Relaxed structures: VW5Mo6

Films of VW5Mo6 with (001) faces were cut to different thicknesses. Each has the bulk's composition, and bare surfaces. Indices refer to the conventional cell of the ordered crystal (Immm). On the cubic axes of the simpler crystal in which V and W aren't told apart, (001) is of the type {110}. The in-plane lattice was held at the bulk's, and all atoms relaxed.

The (001) surface of VW5Mo6 (Immm), 6.6 Å film, relaxed in r2SCAN:
12
Lattice="4.4446 0.0001 0 -0.0001 6.2891 0 0 0 17.4123" pbc="T T F"
Mo 2.222 1.586 6.534
Mo 2.222 4.703 6.534
W 0 0 6.58
W 0 3.145 6.592
W 2.222 0 8.706
Mo 0 1.587 8.706
V 2.222 3.145 8.706
Mo 0 4.702 8.706
W 0 0 10.832
W 0 3.145 10.82
Mo 2.222 1.586 10.878
Mo 2.222 4.703 10.878

The (001) surface of VW5Mo6 (Immm), 6.6 Å film, relaxed in PBEsol:
12
Lattice="4.422 0.0001 0 -0.0001 6.2509 0 0 0 17.4123" pbc="T T F"
W 0 0 6.584
Mo 2.211 1.578 6.56
W 0 3.125 6.595
Mo 2.211 4.673 6.56
W 2.211 0 8.706
Mo 0 1.579 8.706
V 2.211 3.125 8.706
Mo 0 4.672 8.706
W 0 0 10.828
W 0 3.125 10.817
Mo 2.211 1.578 10.852
Mo 2.211 4.673 10.852

The (001) surface of VW5Mo6 (Immm), 13.3 Å film, relaxed in r2SCAN:
24
Lattice="4.4446 0.0001 0 -0.0001 6.2891 0 0 0 24.0487" pbc="T T F"
Mo 2.222 1.583 6.513
Mo 2.222 4.706 6.513
W 0 0 6.576
W 0 3.145 6.593
W 2.222 0 8.67
Mo 0 1.587 8.681
V 2.222 3.145 8.676
Mo 0 4.702 8.681
W 0 0 10.91
Mo 2.222 1.581 10.9
W 0 3.145 10.909
Mo 2.222 4.708 10.9
W 2.222 0 13.14
Mo 0 1.563 13.149
W 2.222 3.145 13.139
Mo 0 4.726 13.149
V 0 0 15.372
Mo 2.222 1.557 15.367
W 0 3.145 15.378
Mo 2.222 4.732 15.367
W 2.222 0 17.456
Mo 0 1.561 17.535
W 2.222 3.145 17.473
Mo 0 4.728 17.535

The (001) surface of VW5Mo6 (Immm), 13.3 Å film, relaxed in PBEsol:
24
Lattice="4.422 0.0001 0 -0.0001 6.2509 0 0 0 24.0487" pbc="T T F"
W 0 0 6.608
Mo 2.211 1.577 6.556
W 0 3.125 6.622
Mo 2.211 4.674 6.556
W 2.211 0 8.691
Mo 0 1.579 8.703
V 2.211 3.125 8.694
Mo 0 4.672 8.703
W 0 0 10.914
Mo 2.211 1.573 10.906
W 0 3.125 10.914
Mo 2.211 4.678 10.906
W 2.211 0 13.135
Mo 0 1.553 13.143
W 2.211 3.125 13.135
Mo 0 4.698 13.143
Mo 2.211 1.547 15.346
Mo 2.211 4.704 15.346
V 0 0 15.355
W 0 3.125 15.357
W 2.211 0 17.427
W 2.211 3.125 17.441
Mo 0 1.549 17.492
Mo 0 4.702 17.492

The (001) surface of VW5Mo6 (Immm), 19.9 Å film, relaxed in r2SCAN:
36
Lattice="4.4446 0.0001 0 -0.0001 6.2891 0 0 0 30.6852" pbc="T T F"
Mo 2.222 1.582 6.492
Mo 2.222 4.707 6.492
W 0 0 6.552
W 0 3.145 6.569
W 2.222 0 8.653
Mo 0 1.588 8.66
V 2.222 3.145 8.661
Mo 0 4.701 8.66
W 0 0 10.891
Mo 2.222 1.58 10.878
W 0 3.145 10.891
Mo 2.222 4.709 10.878
W 2.222 0 13.127
Mo 0 1.564 13.127
W 2.222 3.145 13.122
Mo 0 4.725 13.127
V 0 0 15.343
Mo 2.222 1.557 15.343
W 0 3.145 15.343
Mo 2.222 4.732 15.343
W 2.222 0 17.558
Mo 0 1.564 17.558
W 2.222 3.145 17.563
Mo 0 4.725 17.558
W 0 0 19.794
Mo 2.222 1.58 19.807
W 0 3.145 19.794
Mo 2.222 4.709 19.807
W 2.222 0 22.032
Mo 0 1.588 22.025
V 2.222 3.145 22.024
Mo 0 4.701 22.025
W 0 0 24.133
W 0 3.145 24.116
Mo 2.222 1.582 24.193
Mo 2.222 4.707 24.193

The (001) surface of VW5Mo6 (Immm), 19.9 Å film, relaxed in PBEsol:
36
Lattice="4.422 0.0001 0 -0.0001 6.2509 0 0 0 30.6852" pbc="T T F"
W 0 0 6.602
Mo 2.211 1.575 6.553
W 0 3.125 6.615
Mo 2.211 4.676 6.553
W 2.211 0 8.695
Mo 0 1.58 8.702
V 2.211 3.125 8.7
Mo 0 4.671 8.702
W 0 0 10.915
Mo 2.211 1.572 10.904
W 0 3.125 10.917
Mo 2.211 4.679 10.904
W 2.211 0 13.14
Mo 0 1.553 13.142
W 2.211 3.125 13.137
Mo 0 4.698 13.142
V 0 0 15.343
Mo 2.211 1.546 15.343
W 0 3.125 15.343
Mo 2.211 4.705 15.343
W 2.211 0 17.545
Mo 0 1.553 17.544
W 2.211 3.125 17.548
Mo 0 4.698 17.544
W 0 0 19.77
Mo 2.211 1.572 19.781
W 0 3.125 19.768
Mo 2.211 4.679 19.781
W 2.211 0 21.99
Mo 0 1.58 21.983
V 2.211 3.125 21.985
Mo 0 4.671 21.983
W 0 0 24.083
Mo 2.211 1.575 24.132
W 0 3.125 24.07
Mo 2.211 4.676 24.132
